Relaxed structures: La2SnO2

In La2SnO2, every Sn atom was replaced by Si, Zr or Hf. Each began in the structure of La2SnO2, and the atoms and the lattice relaxed within its symmetry.

La2SnO2 (I4/mmm), unstable to distortion according to a learned potential, relaxed in PBEsol (our DFT code):
{"group": "I4/mmm", "cell": {"a": 3.974, "c": 14.595}, "sites": [["La", "4e", 0, 0, 0.3344], ["O", "4d", 0, 0.5, 0.25], ["Sn", "2a", 0, 0, 0]]}

La2SnO2 (I4/mmm), unstable to distortion according to a learned potential, relaxed in AM05 (VASP):
{"group": "I4/mmm", "cell": {"a": 3.977, "c": 14.67}, "sites": [["La", "4e", 0, 0, 0.3339], ["O", "4d", 0, 0.5, 0.25], ["Sn", "2a", 0, 0, 0]]}

La2SnO2 (I4/mmm), unstable to distortion according to a learned potential, relaxed in r2SCAN+SOC (our DFT code):
{"group": "I4/mmm", "cell": {"a": 4.014, "c": 14.825}, "sites": [["La", "4e", 0, 0, 0.3336], ["O", "4d", 0, 0.5, 0.25], ["Sn", "2a", 0, 0, 0]]}

La2SnO2 (I4/mmm), unstable to distortion according to a learned potential, relaxed in HISS+SOC (our DFT code):
{"group": "I4/mmm", "cell": {"a": 3.998, "c": 14.922}, "sites": [["La", "4e", 0, 0, 0.3327], ["O", "4d", 0, 0.5, 0.25], ["Sn", "2a", 0, 0, 0]]}

La2SnO2 (I4/mmm), unstable to distortion according to a learned potential, relaxed in HSE06 (our DFT code):
{"group": "I4/mmm", "cell": {"a": 3.996, "c": 14.947}, "sites": [["La", "4e", 0, 0, 0.3326], ["O", "4d", 0, 0.5, 0.25], ["Sn", "2a", 0, 0, 0]]}

La2SiO2 (I4/mmm), unstable to distortion according to a learned potential, relaxed in PBEsol (our DFT code):
{"group": "I4/mmm", "cell": {"a": 3.933, "c": 13.772}, "sites": [["La", "4e", 0, 0, 0.341], ["O", "4d", 0, 0.5, 0.25], ["Si", "2a", 0, 0, 0]]}

La2SiO2 (I4/mmm), unstable to distortion according to a learned potential, relaxed in AM05 (VASP):
{"group": "I4/mmm", "cell": {"a": 3.933, "c": 13.822}, "sites": [["La", "4e", 0, 0, 0.3406], ["O", "4d", 0, 0.5, 0.25], ["Si", "2a", 0, 0, 0]]}

La2SiO2 (I4/mmm), unstable to distortion according to a learned potential, relaxed in r2SCAN+SOC (our DFT code):
{"group": "I4/mmm", "cell": {"a": 3.967, "c": 14.142}, "sites": [["La", "4e", 0, 0, 0.3392], ["O", "4d", 0, 0.5, 0.25], ["Si", "2a", 0, 0, 0]]}

La2SiO2 (I4/mmm), unstable to distortion according to a learned potential, relaxed in HISS+SOC (our DFT code):
{"group": "I4/mmm", "cell": {"a": 3.948, "c": 14.31}, "sites": [["La", "4e", 0, 0, 0.3378], ["O", "4d", 0, 0.5, 0.25], ["Si", "2a", 0, 0, 0]]}

La2SiO2 (I4/mmm), unstable to distortion according to a learned potential, relaxed in HSE06 (our DFT code):
{"group": "I4/mmm", "cell": {"a": 3.947, "c": 14.285}, "sites": [["La", "4e", 0, 0, 0.338], ["O", "4d", 0, 0.5, 0.25], ["Si", "2a", 0, 0, 0]]}

La2ZrO2 (I4/mmm), unstable to distortion according to a learned potential, relaxed in AM05 (VASP):
{"group": "I4/mmm", "cell": {"a": 3.925, "c": 15.773}, "sites": [["La", "4e", 0, 0, 0.3298], ["O", "4d", 0, 0.5, 0.25], ["Zr", "2a", 0, 0, 0]]}

La2ZrO2 (I4/mmm), unstable to distortion according to a learned potential, relaxed in r2SCAN+SOC (our DFT code):
{"group": "I4/mmm", "cell": {"a": 3.977, "c": 16.357}, "sites": [["La", "4e", 0, 0, 0.327], ["O", "4d", 0, 0.5, 0.25], ["Zr", "2a", 0, 0, 0]]}

La2ZrO2 (I4/mmm), unstable to distortion according to a learned potential, relaxed in HISS+SOC (our DFT code):
{"group": "I4/mmm", "cell": {"a": 3.963, "c": 16.764}, "sites": [["La", "4e", 0, 0, 0.3248], ["O", "4d", 0, 0.5, 0.25], ["Zr", "2a", 0, 0, 0]]}

La2ZrO2 (I4/mmm), unstable to distortion according to a learned potential, relaxed in HSE06 (our DFT code):
{"group": "I4/mmm", "cell": {"a": 3.957, "c": 16.739}, "sites": [["La", "4e", 0, 0, 0.325], ["O", "4d", 0, 0.5, 0.25], ["Zr", "2a", 0, 0, 0]]}

La2HfO2 (I4/mmm), unstable to distortion according to a learned potential, relaxed in r2SCAN (our DFT code):
{"group": "I4/mmm", "cell": {"a": 3.949, "c": 16.432}, "sites": [["Hf", "2a", 0, 0, 0], ["La", "4e", 0, 0, 0.3276], ["O", "4d", 0, 0.5, 0.25]]}

La2HfO2 (I4/mmm), unstable to distortion according to a learned potential, relaxed in PBEsol (our DFT code):
{"group": "I4/mmm", "cell": {"a": 3.908, "c": 15.623}, "sites": [["Hf", "2a", 0, 0, 0], ["La", "4e", 0, 0, 0.3313], ["O", "4d", 0, 0.5, 0.25]]}

La2HfO2 (I4/mmm), unstable to distortion according to a learned potential, relaxed in AM05 (VASP):
{"group": "I4/mmm", "cell": {"a": 3.909, "c": 15.671}, "sites": [["Hf", "2a", 0, 0, 0], ["La", "4e", 0, 0, 0.331], ["O", "4d", 0, 0.5, 0.25]]}

La2HfO2 (I4/mmm), unstable to distortion according to a learned potential, relaxed in r2SCAN+SOC (our DFT code):
{"group": "I4/mmm", "cell": {"a": 3.948, "c": 16.448}, "sites": [["Hf", "2a", 0, 0, 0], ["La", "4e", 0, 0, 0.3275], ["O", "4d", 0, 0.5, 0.25]]}

La2HfO2 (I4/mmm), unstable to distortion according to a learned potential, relaxed in HISS+SOC (our DFT code):
{"group": "I4/mmm", "cell": {"a": 3.938, "c": 16.866}, "sites": [["Hf", "2a", 0, 0, 0], ["La", "4e", 0, 0, 0.325], ["O", "4d", 0, 0.5, 0.25]]}

La2HfO2 (I4/mmm), unstable to distortion according to a learned potential, relaxed in HSE06 (our DFT code):
{"group": "I4/mmm", "cell": {"a": 3.935, "c": 16.803}, "sites": [["Hf", "2a", 0, 0, 0], ["La", "4e", 0, 0, 0.3254], ["O", "4d", 0, 0.5, 0.25]]}
